Crystal record: Sc3SbTe6 (R3m)

This crystal was built from Bi3SbTe6 (R3m; itself made from Bi2Te3 by substitution) by replacing Bi by Sc.

Method
We optimised the atoms and lattice with plane-wave PBE+D3(BJ) in VASP, keeping the symmetry.

Computing times, on virtual CPUs of a shared server
Method | k-points | One run
PBE+D3(BJ) (VASP) | 9×9×9 | 4.1 min on 8 CPUs
One run is the wall time to compute the 10-atom cell from scratch, at fixed geometry with those k-points, plus any analysis of its bands, orbitals and charges, which differs between methods.

The density of states is a broadened average over interpolated bands, and can be 20% or more from the value at the Fermi level itself.

Properties
Method | Formation energy (eV/atom) | Volume per atom (Å³) | Density of states at E_F (states/eV per atom)
PBE+D3(BJ) | −0.912 | 29.21 | 0.10

It has no band gap in PBE+D3(BJ), and the states at the Fermi level are mainly Sc d and Te p.

Structure
The crystal is trigonal (R3m). Its primitive cell in POSCAR format:
Sc3SbTe6
1.0
2.0538 -3.5572 0
4.1075 0 0
-2.0538 -1.1857 19.9944
Sb Te Sc
1 6 3
Direct
0.8009 0.3983 0.5974
0.6097 0.7807 0.171
0 0 0.0001
0.8924 0.2151 0.3227
0.1052 0.7896 0.6844
0.5027 0.9946 0.4919
0.3901 0.2198 0.8298
0.6972 0.6056 0.9084
0.1999 0.6002 0.4004
0.302 0.396 0.094